HfTiZnN (P2/m)

HfTiZnN was modelled from Ti2ZnN (R-3m) by making a 1 + 1 superlattice of Ti and Hf (11-20) planes (on the ordered crystal's own axes).

r2SCAN: meta-GGA DFT (VASP), gave the structure
PBEsol: plane-wave DFT (VASP), relaxed for itself
PET-OMAD-S: machine-learned potential, relaxed for itself

Computing times, on virtual CPUs of a shared AMD EPYC server
Method | k-points | One run
r2SCAN (VASP) | 13×8×6 | not given
r2SCAN (GPAW) | 13×8×6 | 9.8 min on 8 CPUs
PBEsol (VASP) | 13×8×6 | not given
MS0 (VASP) | 13×8×6 | not given
SCAN (VASP) | 13×8×6 | not given
PET-OMAD-S | n/a | under 1 s on 1 CPU
One run is the wall time to compute the 8-atom cell from scratch, at fixed geometry with those k-points, plus any analysis of its bands, orbitals and charges, which differs between methods.

The density of states is a broadened average over interpolated bands, and can be 20% or more from the value at the Fermi level itself.

The crystal is monoclinic (P2/m). Its primitive cell in JSON:
{"lattice_angstrom": [[0.0, 0.0, -3.1211], [1.3632, -5.1978, 0.0], [-7.0393, 0.0417, 0.0]], "species": ["N", "N", "Hf", "Hf", "Ti", "Ti", "Zn", "Zn"], "fractional": [[0.0, 0.5, 0.5], [0.5, 0.0, 0.5], [0.0, 0.7682, 0.3179], [0.0, 0.2318, 0.6821], [0.5, 0.2797, 0.3307], [0.5, 0.7203, 0.6693], [0.0, 0.0, 0.0], [0.5, 0.5, 0.0]]}

Formation energy (eV/atom): r2SCAN gives −1.102, PBEsol gives −1.093, PET-OMAD-S gives −1.098
Volume per atom (Å³): r2SCAN gives 14.25, PBEsol gives 14.01, PET-OMAD-S gives 13.93
Bulk modulus (GPa): PET-OMAD-S gives 140
Density of states within 0.4 eV of E_F (states/eV per atom): r2SCAN gives 0.45, PBEsol gives 0.51

It has no band gap in r2SCAN, and the states at the Fermi level are mainly Ti d and Hf d.

At 0 K, PET-OMAD-S finds no imaginary vibration in a supercell of 64 atoms.